Relaxed structures from a DFT study of P on Hf's site in HfZrO4 (Cmmm)

They can include metastable forms and reference structures, such as a clean host or a free molecule. Learned potentials proposed many of the starting structures, and made any amorphous part.

A periodic cell (Hf11O48PZr12, charge +1), relaxed in r2SCAN:
72
Lattice="6.855 -6.8707 0 -6.855 -6.8707 0 0 0 -9.7154" pbc="T T T"
O -1.332 -10.286 -9.712
O 1.37 -10.302 -9.713
O -4.748 -6.869 -9.714
O 2.146 -6.881 -9.71
O 4.967 -6.884 -9.71
P 6.599 -6.879 -9.713
Hf -3.408 -3.459 -9.714
O -0.031 -1.167 -8.453
O -0.032 -12.595 -8.449
Zr 0.016 -10.34 -8.127
O -3.393 -9.003 -8.088
O 3.451 -8.987 -8.101
O 0.028 -8.225 -8.096
Zr -3.481 -6.881 -8.139
Zr 3.431 -6.881 -8.07
O 0.032 -5.529 -8.097
O -3.389 -4.76 -8.086
O 3.446 -4.776 -8.099
Zr 0.017 -3.405 -8.125
O -1.308 -10.415 -6.493
O 1.355 -10.421 -6.503
Hf -3.403 -10.313 -6.482
Hf -6.835 -6.873 -6.509
O -4.794 -6.881 -6.488
O -2.064 -6.88 -6.471
Hf -0.01 -6.874 -6.486
O 2.111 -6.879 -6.487
O 4.811 -6.882 -6.484
Hf -3.402 -3.448 -6.481
O -1.308 -3.345 -6.491
O 1.355 -3.337 -6.502
O 0.016 -12.467 -4.853
Zr 0.03 -10.326 -4.856
O -3.361 -8.998 -4.857
O 3.391 -8.99 -4.857
O 0.033 -8.218 -4.858
Zr -3.383 -6.88 -4.858
Zr 3.442 -6.881 -4.853
O 0.033 -5.537 -4.859
O -3.363 -4.762 -4.855
O 3.393 -4.77 -4.857
Zr 0.029 -3.429 -4.856
O 0.014 -1.29 -4.851
O -1.308 -10.414 -3.222
O 1.353 -10.424 -3.209
Hf -3.402 -10.314 -3.232
Hf -6.835 -6.881 -3.207
O -4.792 -6.872 -3.222
O -2.066 -6.877 -3.246
Hf -0.011 -6.877 -3.231
O 2.108 -6.88 -3.225
O 4.812 -6.877 -3.224
Hf -3.405 -3.446 -3.232
O -1.312 -3.343 -3.223
O 1.356 -3.329 -3.212
Zr 0.015 -10.348 -1.584
O -3.39 -9.001 -1.626
O 3.448 -8.989 -1.611
O 0.028 -8.226 -1.62
Zr -3.479 -6.879 -1.577
Zr 3.43 -6.882 -1.641
O 0.031 -5.53 -1.62
O -3.39 -4.759 -1.628
O 3.446 -4.775 -1.613
Zr 0.015 -3.409 -1.591
O -0.038 -12.594 -1.251
O -0.034 -1.166 -1.258
Hf -3.411 -10.307 0.001
O -2.055 -6.879 0
Hf 0.005 -6.877 -0.001
O -1.327 -3.473 0
O 1.367 -3.455 -0.001

A periodic cell (Hf11O48PZr12, charge -1), relaxed in r2SCAN:
72
Lattice="6.855 -6.8707 0 -6.855 -6.8707 0 0 0 -9.7154" pbc="T T T"
Hf -3.427 -10.302 -9.709
O -1.347 -10.302 -9.714
O 1.349 -10.302 -9.714
Hf 3.429 -10.302 -9.709
O -2.073 -6.865 -9.706
Hf 0 -6.865 -9.662
O 2.071 -6.865 -9.707
O -1.347 -3.432 -9.714
O 1.349 -3.432 -9.714
Zr 0.001 -10.338 -8.073
O -3.452 -8.983 -8.091
O 3.452 -8.984 -8.091
O 0.001 -8.175 -8.079
Zr -3.512 -6.866 -8.138
Zr 3.509 -6.865 -8.139
O 0.001 -5.556 -8.078
O -3.452 -4.748 -8.089
O 3.452 -4.748 -8.089
Zr 0.001 -3.395 -8.072
O 0.003 -12.274 -7.859
O 0.003 -1.455 -7.869
Hf 0 -13.739 -6.576
Hf -3.427 -10.3 -6.466
Hf 3.427 -10.301 -6.466
O -4.762 -6.868 -6.462
O -2.086 -6.866 -6.492
Hf 0 -6.867 -6.479
O 2.086 -6.866 -6.491
O 4.762 -6.869 -6.462
O -1.359 -10.225 -6.432
O 1.361 -10.224 -6.431
O -1.358 -3.503 -6.431
O 1.36 -3.503 -6.431
Zr 0 -10.297 -4.855
Zr -3.406 -6.866 -4.882
Zr 3.406 -6.865 -4.881
Zr 0.001 -3.44 -4.851
O 0.002 -12.393 -4.83
O -3.439 -8.979 -4.839
O 3.441 -8.979 -4.839
O 0 -8.187 -4.829
O 0 -5.546 -4.829
O -3.439 -4.752 -4.84
O 3.441 -4.752 -4.84
O 0.002 -1.34 -4.833
Hf 0.001 -13.738 -3.361
O -2.065 -6.866 -3.258
O 2.067 -6.866 -3.257
Hf -3.426 -10.301 -3.228
O -1.34 -10.327 -3.201
O 1.342 -10.325 -3.201
Hf 3.428 -10.3 -3.228
O -4.776 -6.867 -3.239
Hf 0.001 -6.867 -3.237
O 4.779 -6.867 -3.239
O -1.34 -3.402 -3.201
O 1.342 -3.404 -3.201
Zr 0.001 -10.26 -1.589
O -3.399 -8.984 -1.616
O 3.401 -8.983 -1.616
O 0 -8.198 -1.603
Zr -3.417 -6.866 -1.623
Zr 3.42 -6.865 -1.621
O 0 -5.533 -1.605
O -3.398 -4.749 -1.618
O 3.401 -4.748 -1.618
Zr 0.001 -3.472 -1.587
O 0.003 -12.521 -1.546
O 0.003 -1.21 -1.544
P 0.006 -13.734 -0.413
O -4.737 -6.864 -0.075
O 4.735 -6.864 -0.072

A periodic cell (Hf11O48PZr12, charge -1), relaxed in r2SCAN:
72
Lattice="6.855 -6.8707 0 -6.855 -6.8707 0 0 0 -9.7154" pbc="T T T"
O 0.154 -1.256 -8.376
Zr 3.449 -6.857 -8.151
Zr -0.012 -10.299 -8.109
O -3.416 -8.976 -8.13
O 3.396 -8.983 -8.125
O -0.044 -8.13 -8.115
Zr -3.4 -6.869 -8.078
O -0.029 -5.5 -8.102
O -3.475 -4.757 -8.107
O 3.428 -4.737 -8.085
Zr 0.002 -3.446 -8.124
O 0.01 -12.218 -7.735
Hf -0.02 -13.699 -6.507
Hf -3.422 -10.272 -6.492
Hf 3.393 -10.266 -6.495
O -1.377 -10.169 -6.458
O 1.354 -10.155 -6.455
O -4.776 -6.907 -6.505
O -2.102 -6.856 -6.488
Hf 0.013 -6.858 -6.481
O 2.059 -6.85 -6.464
O 4.768 -6.933 -6.505
O 1.329 -3.379 -6.503
O -1.35 -3.341 -6.53
O -0.003 -12.423 -4.872
Zr -0.016 -10.297 -4.873
O -3.48 -8.957 -4.872
O 3.46 -8.968 -4.872
O -0.029 -8.146 -4.874
Zr -3.471 -6.858 -4.875
Zr 3.418 -6.861 -4.873
O -0.042 -5.498 -4.875
O -3.448 -4.739 -4.878
O 3.455 -4.74 -4.878
Zr -0.021 -3.37 -4.876
O 0.011 -1.315 -4.869
Hf -3.423 -10.278 -3.258
Hf 3.397 -10.27 -3.254
O -1.375 -10.176 -3.289
O 1.354 -10.159 -3.293
Hf 0.011 -6.854 -3.269
O -2.1 -6.848 -3.264
O 2.059 -6.838 -3.285
O -4.773 -6.902 -3.245
O 4.767 -6.929 -3.242
Hf 6.836 -6.852 -3.217
O 1.33 -3.386 -3.246
O -1.35 -3.342 -3.218
O 0.015 -12.218 -2.009
Zr -3.399 -6.873 -1.674
O 3.428 -4.738 -1.662
Zr -0.009 -10.297 -1.637
O -3.413 -8.978 -1.624
O 3.389 -8.984 -1.627
O -0.04 -8.128 -1.634
Zr 3.444 -6.858 -1.596
O -0.034 -5.5 -1.648
O -3.474 -4.758 -1.64
Zr 0.004 -3.447 -1.624
O 0.15 -1.232 -1.381
O -1.352 -10.3 -0.017
O 1.332 -10.283 -0.014
Hf 3.407 -10.293 -0.017
P -6.502 -7.145 -0.018
O -4.82 -7.068 -0.02
Hf -0.018 -6.857 -0.017
O 4.617 -6.892 -0.017
O -2.127 -6.799 -0.017
O 2.012 -6.819 -0.015
O 1.355 -3.488 -0.02
O -1.358 -3.424 -0.02
Hf 3.439 -3.448 -0.017

A periodic cell (Hf11O48PZr12, charge +1), relaxed in HSE06:
72
Lattice="6.855 -6.8707 0 -6.855 -6.8707 0 0 0 -9.7154" pbc="T T T"
O -4.834 -6.948 -9.62
P -6.364 -7.149 -9.396
O 0.044 -12.746 -8.617
O 0.218 -1.314 -8.253
Zr -0.008 -10.237 -8.18
Zr 3.44 -6.852 -8.162
O -3.406 -8.955 -8.101
O 3.376 -8.972 -8.094
O -0.044 -8.204 -8.1
O -0.049 -5.542 -8.121
O -3.408 -4.762 -8.135
O 3.368 -4.738 -8.118
Zr 0.001 -3.514 -8.108
Zr -3.311 -6.854 -8.033
O -1.329 -10.416 -6.559
O 1.303 -10.397 -6.553
Hf 3.409 -10.306 -6.504
O -4.777 -6.79 -6.517
Hf 0.039 -6.824 -6.466
O 2.076 -6.836 -6.454
O 4.793 -6.819 -6.525
O -1.334 -3.372 -6.518
O 1.31 -3.425 -6.492
Hf 3.415 -3.44 -6.501
Hf -0.015 -13.71 -6.41
O -2.091 -6.84 -6.438
Zr -0.024 -10.284 -4.897
O 3.426 -8.954 -4.914
O -3.452 -8.941 -4.914
O -0.028 -8.179 -4.916
Zr -3.494 -6.846 -4.859
Zr 3.426 -6.848 -4.862
O -0.031 -5.487 -4.864
O 3.414 -4.737 -4.851
Zr -0.023 -3.374 -4.858
O 0.007 -1.283 -4.942
O 0.002 -12.416 -4.841
O -3.429 -4.743 -4.85
Hf -3.437 -10.244 -3.259
O -1.367 -10.19 -3.318
O 1.33 -10.169 -3.331
Hf 3.393 -10.239 -3.257
Hf 0.019 -6.877 -3.291
O -2.125 -6.844 -3.251
O 2.065 -6.846 -3.297
O -4.79 -6.929 -3.217
O 4.773 -6.922 -3.228
O -1.329 -3.288 -3.205
O 1.29 -3.292 -3.211
Hf -0.026 -13.642 -3.127
O 0.04 -12.182 -1.915
Zr -0.012 -10.265 -1.68
O -0.045 -8.128 -1.659
Zr -3.387 -6.842 -1.673
O -0.043 -5.503 -1.653
O 3.401 -4.717 -1.669
O 3.382 -8.956 -1.631
O -3.437 -8.933 -1.611
Zr 3.439 -6.835 -1.585
O -3.464 -4.747 -1.643
Zr -0.016 -3.521 -1.593
O 0.034 -0.893 -1.029
Hf -3.426 -10.297 -0.02
O -1.34 -10.272 -0.031
Hf 3.413 -10.264 -0.02
O 1.318 -10.246 -0.029
Hf -0.015 -6.894 -0.033
O 4.583 -6.859 -0.013
O -2.135 -6.838 -0.017
O 2 -6.839 -0.018
O -1.339 -3.404 -0.007
O 1.323 -3.446 -0.024

A periodic cell (Hf11O48PZr12, net moment 1 μB), relaxed in HSE06:
72
Lattice="6.855 -6.8707 0 -6.855 -6.8707 0 0 0 -9.7154" pbc="T T T"
Hf -0.006 -6.87 -9.674
Zr -3.491 -6.87 -8.151
Zr 0 -10.357 -8.088
O -3.435 -8.989 -8.092
O 3.47 -8.963 -8.114
O 0.022 -8.183 -8.092
Zr 3.416 -6.87 -8.056
O 0.022 -5.557 -8.092
O -3.435 -4.751 -8.092
O 3.47 -4.777 -8.115
Zr 0 -3.384 -8.088
O -0.054 -12.314 -8.004
O -0.054 -1.427 -8.003
Hf -6.839 -6.87 -6.663
Hf -3.417 -10.303 -6.476
O 1.348 -10.271 -6.458
O -4.758 -6.87 -6.483
O -2.089 -6.871 -6.465
Hf -0.033 -6.87 -6.49
O 2.116 -6.87 -6.512
O 4.757 -6.87 -6.483
O 1.349 -3.47 -6.458
Hf -3.417 -3.438 -6.476
O -1.335 -10.254 -6.443
O -1.335 -3.487 -6.443
O -0.015 -12.401 -4.875
Zr 0.013 -10.296 -4.86
O -3.435 -8.979 -4.852
O 3.424 -8.97 -4.851
Zr -3.423 -6.87 -4.876
Zr 3.458 -6.87 -4.885
O -3.435 -4.762 -4.852
O 3.424 -4.77 -4.851
Zr 0.013 -3.444 -4.86
O -0.015 -1.339 -4.875
O 0.019 -8.199 -4.843
O 0.019 -5.542 -4.843
Hf -6.851 -6.87 -3.426
O -2.092 -6.87 -3.263
Hf -0.054 -6.87 -3.259
O 2.078 -6.87 -3.277
O 1.329 -10.363 -3.201
Hf -3.423 -10.3 -3.237
O -1.326 -10.33 -3.219
O -4.801 -6.87 -3.235
O 4.757 -6.87 -3.246
Hf -3.423 -3.44 -3.238
O -1.326 -3.411 -3.219
O 1.329 -3.378 -3.201
Zr 3.316 -6.87 -1.705
Zr -0.009 -10.231 -1.598
O -3.403 -8.983 -1.631
O 3.419 -8.962 -1.619
O 0.033 -8.202 -1.622
Zr -3.468 -6.87 -1.591
O 0.033 -5.539 -1.622
O -3.403 -4.757 -1.631
O 3.418 -4.779 -1.619
Zr -0.009 -3.509 -1.598
O -0.143 -12.539 -1.495
O -0.143 -1.202 -1.495
P 6.461 -6.87 -0.493
O 4.925 -6.87 -0.129
Hf -3.431 -10.291 -0.004
O -1.336 -10.273 -0.012
O 1.333 -10.307 -0.017
O -4.669 -6.87 -0.026
O -2.053 -6.87 -0.009
O 2.152 -6.87 -0.001
O -1.336 -3.467 -0.012
Hf -3.431 -3.449 -0.004
O 1.333 -3.434 -0.017

A periodic cell (Hf11O48PZr12, charge -1), relaxed in HSE06:
72
Lattice="6.855 -6.8707 0 -6.855 -6.8707 0 0 0 -9.7154" pbc="T T T"
Hf 0.027 -6.87 -9.684
Zr -0.009 -10.339 -8.084
O -3.433 -8.991 -8.097
O 3.471 -8.967 -8.12
O 0.025 -8.179 -8.094
Zr -3.443 -6.871 -8.147
Zr 3.473 -6.87 -8.105
O 0.025 -5.561 -8.094
O 3.472 -4.774 -8.12
O -3.433 -4.75 -8.098
Zr -0.008 -3.401 -8.084
O -0.064 -12.253 -7.855
O -0.063 -1.487 -7.854
Hf -6.824 -6.87 -6.596
Hf -3.423 -10.303 -6.481
O 1.352 -10.239 -6.453
O -4.738 -6.87 -6.49
Hf -0.007 -6.871 -6.49
O 2.126 -6.87 -6.549
O 4.756 -6.87 -6.49
O 1.353 -3.503 -6.453
Hf -3.423 -3.437 -6.481
O -1.35 -10.212 -6.431
O -2.066 -6.87 -6.448
O -1.35 -3.528 -6.431
Zr 0.008 -10.304 -4.867
O -3.459 -8.977 -4.858
O 3.428 -8.975 -4.858
Zr -3.426 -6.871 -4.878
Zr 3.436 -6.87 -4.911
O -3.459 -4.764 -4.858
O 3.428 -4.766 -4.859
Zr 0.009 -3.437 -4.867
O -0.012 -12.392 -4.844
O 0.037 -8.197 -4.843
O 0.037 -5.544 -4.844
O -0.012 -1.349 -4.844
Hf 6.849 -6.871 -3.354
O -2.078 -6.87 -3.278
Hf -0.034 -6.87 -3.253
O 2.076 -6.87 -3.292
O 4.73 -6.87 -3.289
O 1.323 -10.359 -3.201
O -1.339 -10.296 -3.232
O -4.784 -6.87 -3.231
Hf -3.433 -3.44 -3.246
O -1.339 -3.445 -3.232
O 1.323 -3.383 -3.201
Hf 3.422 -3.429 -3.246
Zr 3.352 -6.87 -1.713
O -0.208 -12.521 -1.581
Zr -0.026 -10.283 -1.603
O -3.4 -8.985 -1.634
O 3.399 -8.973 -1.632
O 0.033 -8.213 -1.623
Zr -3.438 -6.871 -1.59
O 0.032 -5.527 -1.623
O -3.4 -4.755 -1.634
O 3.399 -4.768 -1.632
Zr -0.026 -3.456 -1.603
O -0.208 -1.221 -1.582
P 6.496 -6.87 -0.436
O 4.857 -6.87 -0.182
O -1.347 -10.282 -0.01
O 1.326 -10.327 -0.019
Hf 3.414 -10.318 -0.01
O -4.584 -6.87 -0.017
O -2.013 -6.87 -0.013
O 2.154 -6.87 -0.013
O -1.347 -3.458 -0.01
O 1.326 -3.414 -0.019
Hf 3.413 -3.422 -0.01

A periodic cell (Hf11O48PZr12, charge +1), relaxed in DD-RSH-CAM:
72
Lattice="6.855 -6.8707 0 -6.855 -6.8707 0 0 0 -9.7154" pbc="T T T"
O -4.825 -6.962 -9.604
P -6.346 -7.157 -9.385
O 0.053 -12.77 -8.614
O 0.237 -1.326 -8.258
Zr -0.005 -10.209 -8.179
Zr 3.429 -6.852 -8.153
O -3.406 -8.956 -8.1
O 3.382 -8.976 -8.097
O -0.043 -8.193 -8.101
O -0.043 -5.543 -8.121
O -3.411 -4.759 -8.13
O 3.373 -4.734 -8.117
Zr 0.006 -3.519 -8.11
Zr -3.31 -6.853 -8.032
O -1.323 -10.397 -6.558
O 1.299 -10.377 -6.55
Hf 3.41 -10.3 -6.503
O -4.772 -6.8 -6.513
Hf 0.037 -6.817 -6.463
O 4.791 -6.829 -6.528
O -1.328 -3.376 -6.521
O 1.308 -3.429 -6.491
Hf 3.417 -3.438 -6.501
Hf 6.84 -6.855 -6.412
O -2.098 -6.841 -6.436
O 2.074 -6.838 -6.449
O -0.003 -12.42 -4.853
Zr -0.022 -10.283 -4.896
O 3.435 -8.956 -4.908
O -3.458 -8.944 -4.909
O -0.033 -8.174 -4.917
Zr -3.496 -6.847 -4.853
Zr 3.426 -6.848 -4.867
O -0.036 -5.494 -4.863
O -3.435 -4.742 -4.856
O 3.422 -4.735 -4.855
Zr -0.023 -3.379 -4.861
O 0.001 -1.289 -4.938
Hf -3.435 -10.249 -3.259
O -1.36 -10.184 -3.316
O 1.326 -10.163 -3.329
Hf 3.393 -10.245 -3.26
Hf 0.017 -6.881 -3.293
O 2.066 -6.849 -3.305
O -4.791 -6.919 -3.215
O 4.765 -6.911 -3.228
O -2.132 -6.847 -3.247
O -1.326 -3.304 -3.209
O 1.288 -3.309 -3.217
Hf -0.03 -13.628 -3.133
O 0.037 -12.162 -1.938
Zr -0.01 -10.254 -1.674
O -0.044 -8.12 -1.659
Zr -3.39 -6.845 -1.675
O -0.041 -5.509 -1.655
O 3.405 -4.715 -1.665
O 3.387 -8.962 -1.634
O -3.439 -8.936 -1.615
Zr 3.43 -6.837 -1.59
O -3.465 -4.747 -1.64
Zr -0.014 -3.539 -1.602
O 0.038 -0.86 -1.014
Hf -3.425 -10.296 -0.02
O -1.337 -10.262 -0.025
Hf 3.415 -10.265 -0.02
O 1.318 -10.24 -0.024
Hf -0.018 -6.889 -0.034
O 4.551 -6.858 -0.01
O -2.143 -6.837 -0.018
O 1.998 -6.84 -0.016
O 1.319 -3.453 -0.03
O -1.33 -3.416 -0.012

A periodic cell (Hf11O48PZr12, net moment 1 μB), relaxed in DD-RSH-CAM:
72
Lattice="6.855 -6.8707 0 -6.855 -6.8707 0 0 0 -9.7154" pbc="T T T"
Hf 0.001 -6.87 -9.667
Zr -0.003 -10.357 -8.085
O -3.433 -8.994 -8.093
O 3.465 -8.964 -8.113
O 0.024 -8.176 -8.089
Zr -3.475 -6.87 -8.149
O 0.025 -5.564 -8.089
O 3.465 -4.777 -8.113
O -3.433 -4.747 -8.093
Zr -0.003 -3.384 -8.085
O -0.053 -12.302 -7.974
Zr 3.404 -6.87 -8.05
O -0.053 -1.438 -7.974
Hf -6.835 -6.87 -6.655
Hf -3.42 -10.303 -6.475
O 1.343 -10.266 -6.455
O -4.749 -6.87 -6.488
O -2.086 -6.87 -6.455
Hf -0.034 -6.87 -6.488
O 2.122 -6.87 -6.51
O 4.753 -6.87 -6.489
O 1.343 -3.474 -6.455
Hf -3.42 -3.438 -6.475
O -1.334 -10.248 -6.44
O -1.334 -3.492 -6.44
O -0.009 -12.401 -4.868
Zr 0.01 -10.296 -4.862
O -3.441 -8.981 -4.852
O 3.429 -8.972 -4.852
Zr -3.425 -6.87 -4.878
Zr 3.468 -6.87 -4.886
O -3.441 -4.76 -4.852
O 3.429 -4.768 -4.852
Zr 0.01 -3.444 -4.862
O -0.009 -1.34 -4.868
O 0.022 -8.197 -4.844
O 0.022 -5.544 -4.844
Hf -6.844 -6.87 -3.425
O -2.089 -6.87 -3.271
Hf -0.051 -6.87 -3.268
O 2.085 -6.87 -3.279
O 4.752 -6.87 -3.253
O 1.321 -10.353 -3.201
Hf -3.426 -10.301 -3.237
O -1.324 -10.318 -3.219
O -4.791 -6.87 -3.235
Hf -3.426 -3.44 -3.238
O -1.324 -3.423 -3.219
O 1.321 -3.387 -3.201
Zr 3.314 -6.87 -1.711
Zr -0.013 -10.211 -1.595
O -3.405 -8.988 -1.629
O 3.414 -8.964 -1.622
O 0.029 -8.194 -1.623
Zr -3.457 -6.87 -1.589
O 0.029 -5.546 -1.623
O -3.405 -4.752 -1.629
O 3.414 -4.777 -1.622
Zr -0.013 -3.53 -1.595
O -0.155 -12.543 -1.504
O -0.155 -1.197 -1.504
P 6.425 -6.87 -0.544
O 4.926 -6.87 -0.15
Hf -3.434 -10.294 -0.003
O -1.335 -10.273 -0.012
O 1.326 -10.3 -0.017
O -4.626 -6.87 -0.021
O -2.039 -6.87 -0.01
O 2.162 -6.87 -0.005
O -1.335 -3.467 -0.012
Hf -3.434 -3.447 -0.003
O 1.326 -3.441 -0.017

A periodic cell (Hf11O48PZr12, charge -1), relaxed in DD-RSH-CAM:
72
Lattice="6.855 -6.8707 0 -6.855 -6.8707 0 0 0 -9.7154" pbc="T T T"
Hf 0.028 -6.87 -9.686
Zr -0.008 -10.338 -8.082
O -3.43 -8.995 -8.097
O 3.468 -8.968 -8.122
O 0.028 -8.172 -8.092
Zr -3.438 -6.87 -8.149
Zr 3.468 -6.87 -8.104
O 0.028 -5.568 -8.092
O 3.468 -4.772 -8.122
O -3.43 -4.746 -8.097
Zr -0.008 -3.402 -8.082
O -0.059 -12.24 -7.824
O -0.058 -1.501 -7.823
Hf -6.821 -6.87 -6.592
Hf -3.423 -10.303 -6.48
O 1.348 -10.231 -6.45
O -4.727 -6.87 -6.488
Hf -0.007 -6.87 -6.486
O 2.135 -6.87 -6.549
O 4.749 -6.87 -6.491
O 1.348 -3.51 -6.45
Hf -3.423 -3.438 -6.48
O -1.346 -10.206 -6.429
O -2.069 -6.871 -6.445
O -1.346 -3.534 -6.429
Zr 0.007 -10.303 -4.865
O -3.46 -8.979 -4.857
O 3.429 -8.977 -4.858
Zr -3.425 -6.87 -4.873
Zr 3.442 -6.87 -4.906
O -3.46 -4.761 -4.857
O 3.429 -4.763 -4.858
Zr 0.006 -3.437 -4.866
O -0.008 -12.394 -4.842
O 0.038 -8.194 -4.843
O 0.038 -5.546 -4.843
O -0.008 -1.347 -4.842
Hf 6.852 -6.87 -3.358
O -2.08 -6.87 -3.279
Hf -0.033 -6.87 -3.257
O 2.078 -6.87 -3.295
O 4.727 -6.87 -3.293
O 1.317 -10.357 -3.202
O -1.337 -10.294 -3.233
Hf 3.421 -10.311 -3.243
O -4.777 -6.87 -3.227
O -1.337 -3.446 -3.233
O 1.317 -3.384 -3.202
Hf 3.42 -3.43 -3.243
Zr 3.347 -6.87 -1.721
O -0.225 -12.528 -1.591
Zr -0.03 -10.272 -1.604
O -3.4 -8.987 -1.635
O 3.398 -8.974 -1.633
O 0.03 -8.212 -1.625
Zr -3.429 -6.87 -1.588
O 0.03 -5.529 -1.625
O -3.4 -4.753 -1.635
O 3.398 -4.766 -1.633
Zr -0.03 -3.467 -1.603
O -0.225 -1.214 -1.592
P 6.473 -6.87 -0.466
O 4.852 -6.87 -0.205
O -1.343 -10.284 -0.011
O 1.32 -10.322 -0.022
O -4.557 -6.87 -0.017
O -2.006 -6.87 -0.012
O 2.161 -6.87 -0.015
O -1.343 -3.456 -0.011
Hf -3.443 -3.449 -0.012
O 1.32 -3.418 -0.022
Hf 3.412 -3.421 -0.012
